LaBiO2 (R-3m)

This crystal was modelled from LuBiO2 (R-3m) by replacing Lu by La.

We optimised the atoms and lattice with plane-wave r2SCAN in VASP, keeping the symmetry. We then ran OFR2 (VASP) on the result. For comparison we relaxed it with PBEsol (VASP) and the machine-learned potential MACE-MPA-0.

Computing times, on virtual CPUs of a shared AMD EPYC server
Method | k-points | One run
r2SCAN (VASP) | 13×13×13 | not given
r2SCAN (GPAW) | 13×13×13 | 28 min on 8 CPUs
PBEsol (VASP) | 13×13×13 | not given
OFR2 (VASP) | 13×13×13 | not given
SCAN (VASP) | 13×13×13 | not given
HSE06 (VASP) | 10×10×10 | not given
MACE-MPA-0 | n/a | under 1 s on 1 CPU
One run is the wall time to compute the 4-atom cell from scratch, at fixed geometry with those k-points, plus any analysis of its bands, orbitals and charges, which differs between methods. HSE06 (VASP) takes its exact exchange from every second k-point along each axis.

A machine-learned potential finds that this structure, once disturbed, distorts and gains at least 5 meV per atom. The Fermi velocity is from interpolated bands, which at times puts it 10 to 20% too low. OFR2 is an orbital-free form of r2SCAN, made for metals, which takes the density's Laplacian in place of the kinetic energy density. The density of states is a broadened average over interpolated bands, and can be 20% or more from the value at the Fermi level itself.

The crystal is trigonal (R-3m). Its primitive cell in POSCAR format:
LaBiO2
1.0
0 3.2529 1.8781
0 0 -3.7561
-6.9071 -1.0843 1.8781
O La Bi
2 1 1
Direct
0.6141 0.2281 0.8422
0.3859 0.7719 0.1578
0 0 0
0.5 0 0.5

Property | Method and value
Formation energy (eV/atom) | r2SCAN gives −2.501, PBEsol gives −2.364, MACE-MPA-0 gives −2.429
Volume per atom (Å³) | r2SCAN gives 21.10, PBEsol gives 20.65, MACE-MPA-0 gives 21.12
Bulk modulus (GPa) | MACE-MPA-0 gives 88
Density of states at E_F (states/eV per atom) | r2SCAN gives 0.14, PBEsol gives 0.15, OFR2 gives 0.15
Mean Fermi velocity (10⁵ m/s) | OFR2 gives 10.4

It has no band gap in r2SCAN, and the states at the Fermi level are mainly Bi p. It has none in HSE06 either.

At 0 K, MACE-MPA-0 finds it unstable, with imaginary vibration in a supercell of 16 atoms (down to 38i cm⁻¹).